Relaxed structures: Mg3Cd2Zn3Se8

In Mg3Cd2Zn3Se8, one Se atom in 16 (site 7 of 8) was replaced by P, Cl or Sb. All runs used one cell of 32 atoms, in which the atoms and the lattice relaxed.

Mg3Cd2Zn3Se8 (Pm), relaxed in HSE06:
{"group": "Pm", "cell": {"a": 7.232, "b": 4.169, "c": 13.879, "beta": 99.98}, "sites": [["Cd", "1b", 0.2489, 0.5, 0.7531], ["Cd", "1b", 0.7472, 0.5, 0.2454], ["Mg", "1a", 0.25, 0, 0.2442], ["Mg", "1a", 0.9976, 0, 0.5023], ["Mg", "1b", 0.5038, 0.5, 0.5038], ["Se", "1a", 0.1849, 0, 0.0535], ["Se", "1a", 0.4542, 0, 0.8188], ["Se", "1a", 0.6907, 0, 0.5721], ["Se", "1a", 0.9469, 0, 0.3149], ["Se", "1b", 0.1866, 0.5, 0.5606], ["Se", "1b", 0.4308, 0.5, 0.3144], ["Se", "1b", 0.6844, 0.5, 0.0524], ["Se", "1b", 0.9237, 0.5, 0.8153], ["Zn", "1a", 0.5007, 0, 0.9984], ["Zn", "1a", 0.7515, 0, 0.7544], ["Zn", "1b", 0.9981, 0.5, 0.9965]]}

P substituting for Se (site 7 of 8) in Mg3Cd2Zn3Se8 (Pm), 1 in 16, spin-polarized, relaxed in r2SCAN:
32
Lattice="0 -8.2566 0 -7.1768 -4.1283 0.0029 2.3894 4.1283 -13.7117" pbc="T T T"
Se -3.577 -6.192 -13.002
Se 0.011 -4.128 -12.998
Se -3.577 -2.065 -13.002
Se 0.014 0 -12.978
Mg -3.548 -6.229 -10.403
Cd 0.004 -4.128 -10.36
Mg -3.548 -2.028 -10.403
Cd -0.183 0 -10.332
Se -2.438 -4.128 -9.399
Se 1.26 -2.037 -9.404
Se 1.26 2.037 -9.404
P -2.481 0 -9.32
Mg 1.164 -6.189 -6.83
Mg -2.366 -4.128 -6.803
Mg 1.164 -2.067 -6.83
Mg -2.376 0 -6.81
Se -4.795 -8.257 -5.999
Se -4.784 -4.128 -6.023
Se -1.193 -6.189 -5.832
Se -1.193 -2.067 -5.832
Cd -4.81 -8.257 -3.382
Zn -1.191 -6.19 -3.368
Cd -4.8 -4.128 -3.399
Zn -1.191 -2.067 -3.368
Se -3.47 -6.192 -2.469
Se -0.114 -4.128 -2.511
Se -3.47 -2.065 -2.469
Se -0.107 0 -2.526
Zn 0 -4.128 -0.054
Zn 0.002 0 -0.067
Zn -3.564 -6.184 -0.03
Zn -3.564 -2.072 -0.03

P substituting for Se (site 7 of 8) in Mg3Cd2Zn3Se8 (Pm), 1 in 16, spin-polarized, relaxed in PBEsol:
32
Lattice="0 -8.2315 0 -7.1097 -4.1157 0.0131 2.3865 4.1157 -13.6627" pbc="T T T"
Se -3.528 -6.173 -12.964
Se -3.528 -2.059 -12.964
Se 0.027 -4.116 -12.943
Se 0.028 0 -12.927
Mg -3.471 -6.215 -10.372
Mg -3.471 -2.017 -10.372
Cd 0.027 -4.116 -10.32
Cd -0.18 0 -10.305
Se -2.393 -4.116 -9.358
Se 1.259 -2.022 -9.386
Se 1.259 2.022 -9.386
P -2.449 0 -9.279
Mg 1.157 -6.172 -6.812
Mg -2.327 -4.116 -6.77
Mg 1.157 -2.06 -6.812
Mg -2.342 0 -6.784
Se -4.748 -8.231 -5.957
Se -4.734 -4.116 -5.979
Se -1.178 -6.173 -5.787
Se -1.178 -2.059 -5.787
Cd -4.761 -8.231 -3.36
Cd -4.749 -4.116 -3.375
Zn -1.173 -6.172 -3.342
Zn -1.173 -2.059 -3.342
Se -3.441 -6.174 -2.453
Se -0.112 -4.116 -2.497
Se -3.441 -2.057 -2.453
Se -0.103 0 -2.511
Zn 0 -4.116 -0.056
Zn 0.001 0 -0.067
Zn -3.531 -6.168 -0.026
Zn -3.531 -2.064 -0.026

Cl substituting for Se (site 7 of 8) in Mg3Cd2Zn3Se8 (Pm), 1 in 16, relaxed in r2SCAN:
32
Lattice="0 -8.3354 0 -7.2515 -4.1677 0.007 2.422 4.1677 -13.6569" pbc="T T T"
Se 0.013 -4.168 -12.982
Se 0.005 0 -12.984
Se -3.605 -6.26 -12.926
Se -3.605 -2.075 -12.926
Mg -3.628 -6.212 -10.35
Cd 0.001 -4.168 -10.372
Mg -3.628 -2.124 -10.35
Cd 0.135 0 -10.374
Se -2.445 -4.168 -9.354
Se 1.295 -2.118 -9.339
Cl -2.611 0 -9.293
Se 1.295 2.118 -9.339
Mg 1.187 -6.263 -6.776
Mg -2.407 -4.168 -6.756
Mg 1.187 -2.072 -6.776
Mg -2.423 -8.335 -6.678
Se -4.848 -8.335 -5.997
Se -4.831 -4.168 -5.986
Se -1.21 -6.254 -5.852
Se -1.21 -2.081 -5.852
Cd -4.86 -8.335 -3.343
Zn -1.208 -6.252 -3.332
Cd -4.855 -4.168 -3.337
Zn -1.208 -2.083 -3.332
Se -3.51 -6.253 -2.476
Se -0.115 -4.168 -2.527
Se -3.51 -2.082 -2.476
Se -0.114 0 -2.524
Zn -0.003 0 -0.05
Zn -3.612 -6.256 -0.026
Zn -0.003 -4.168 -0.05
Zn -3.612 -2.08 -0.026

Cl substituting for Se (site 7 of 8) in Mg3Cd2Zn3Se8 (Pm), 1 in 16, relaxed in PBEsol:
32
Lattice="0 -8.3008 0 -7.2062 -4.1504 -0.0019 2.3902 4.1504 -13.5891" pbc="T T T"
Se -3.616 -6.233 -12.888
Se -0.016 -4.15 -12.926
Se -3.616 -2.068 -12.888
Se -0.034 0 -12.921
Mg -3.609 -6.2 -10.318
Cd -0.03 -4.15 -10.337
Mg -3.609 -2.101 -10.318
Cd 0.2 0 -10.346
Se -2.447 -4.15 -9.313
Se 1.263 -2.124 -9.297
Cl -2.521 0 -9.29
Se 1.263 2.124 -9.297
Mg -2.397 -8.301 -6.67
Mg 1.17 -6.237 -6.731
Mg -2.391 -4.15 -6.721
Mg 1.17 -2.064 -6.731
Se -4.815 -8.301 -5.968
Se -4.806 -4.15 -5.946
Se -1.21 -6.228 -5.799
Se -1.21 -2.073 -5.799
Cd -4.834 -8.301 -3.331
Zn -1.207 -6.226 -3.304
Cd -4.833 -4.15 -3.32
Zn -1.207 -2.075 -3.304
Se -3.502 -6.227 -2.465
Se -0.12 -4.15 -2.508
Se -3.502 -2.074 -2.465
Se -0.121 0 -2.509
Zn -0.012 0 -0.051
Zn -3.607 -10.367 -0.028
Zn -3.607 -6.235 -0.028
Zn -0.016 -4.15 -0.045

Cl substituting for Se (site 7 of 8) in Mg3Cd2Zn3Se8 (Pm), 1 in 16, relaxed in HSE06:
32
Lattice="0 -8.3746 0 -7.2735 -4.1873 0.0051 2.4257 4.1873 -13.7101" pbc="T T T"
Se -3.628 -6.29 -12.959
Se 0.004 -4.187 -13.017
Se -3.628 -2.085 -12.959
Se -0.008 0 -13.02
Mg -3.641 -6.248 -10.382
Cd -0.015 -4.187 -10.403
Mg -3.641 -2.126 -10.382
Cd 0.208 0 -10.427
Se -2.466 -4.187 -9.392
Se 1.292 -2.135 -9.373
Se 1.292 2.135 -9.373
Cl -2.583 0 -9.341
Mg 1.191 -6.294 -6.801
Mg -2.42 -4.187 -6.79
Mg 1.191 -2.081 -6.801
Mg -2.43 -8.375 -6.71
Se -4.864 -8.375 -6.027
Se -4.849 -4.187 -6.011
Se -1.218 -6.283 -5.89
Se -1.218 -2.092 -5.89
Cd -4.87 -8.375 -3.366
Zn -1.216 -6.282 -3.354
Cd -4.869 -4.187 -3.357
Zn -1.216 -2.093 -3.354
Se -3.533 -6.283 -2.491
Se -0.109 -4.187 -2.546
Se -3.533 -2.092 -2.491
Se -0.11 0 -2.538
Zn -0.005 -4.187 -0.05
Zn -3.633 -10.46 -0.022
Zn -3.633 -6.29 -0.022
Zn -0.006 0 -0.047

Sb substituting for Se (site 7 of 8) in Mg3Cd2Zn3Se8 (Pm), 1 in 16, spin-polarized, relaxed in r2SCAN:
32
Lattice="0 -8.3207 0 -7.1938 -4.1604 0.0063 2.402 4.1604 -13.8477" pbc="T T T"
Se -3.589 -6.229 -13.188
Se -3.589 -2.092 -13.188
Se 0.026 0 -13.158
Se 0.014 -4.16 -13.138
Mg -3.623 -6.139 -10.608
Mg -3.623 -2.182 -10.608
Cd 0.02 -4.16 -10.49
Cd -0.042 0 -10.517
Se -2.424 -4.16 -9.496
Se 1.268 -2.072 -9.491
Se 1.268 2.072 -9.491
Sb -2.511 0 -9.323
Mg 1.182 -6.242 -6.897
Mg -2.377 -4.16 -6.872
Mg 1.182 -2.079 -6.897
Mg -2.369 -8.321 -6.582
Se -4.794 -4.16 -6.074
Se -4.844 -8.321 -5.998
Se -1.168 -6.194 -5.839
Se -1.168 -2.126 -5.839
Cd -4.826 -8.321 -3.375
Zn -1.185 -6.227 -3.373
Cd -4.803 -4.16 -3.431
Zn -1.185 -2.093 -3.373
Se -0.105 0 -2.557
Se -3.479 -6.238 -2.497
Se -0.118 -4.16 -2.537
Se -3.479 -2.082 -2.497
Zn -3.567 -6.237 -0.052
Zn -0.005 -4.16 -0.104
Zn -3.567 -2.084 -0.052
Zn -0.008 0 -0.092

Sb substituting for Se (site 7 of 8) in Mg3Cd2Zn3Se8 (Pm), 1 in 16, spin-polarized, relaxed in PBEsol:
32
Lattice="0 -8.2708 0 -7.1425 -4.1354 0.0078 2.3876 4.1354 -13.8001" pbc="T T T"
Se -3.559 -6.194 -13.163
Se -3.559 -2.077 -13.163
Se 0.016 -4.135 -13.092
Se 0.025 0 -13.108
Mg -3.585 -6.108 -10.59
Mg -3.585 -2.163 -10.59
Cd 0.026 -4.135 -10.462
Cd -0.062 0 -10.486
Se -2.394 -4.135 -9.466
Se 1.253 -2.054 -9.475
Se 1.253 2.054 -9.475
Sb -2.505 0 -9.265
Mg 1.174 -6.207 -6.885
Mg -2.357 -4.135 -6.853
Mg 1.174 -2.064 -6.885
Mg -2.344 -8.271 -6.531
Se -4.813 -8.271 -5.961
Se -4.759 -4.135 -6.035
Se -1.152 -6.149 -5.798
Se -1.152 -2.122 -5.798
Cd -4.794 -8.271 -3.359
Zn -1.172 -6.189 -3.352
Cd -4.767 -4.135 -3.413
Zn -1.172 -2.082 -3.352
Se -3.457 -6.202 -2.487
Se -0.116 -4.135 -2.52
Se -3.457 -2.069 -2.487
Se -0.102 0 -2.548
Zn -3.54 -6.2 -0.054
Zn -0.007 -4.135 -0.099
Zn -3.54 -2.071 -0.054
Zn -0.011 0 -0.096
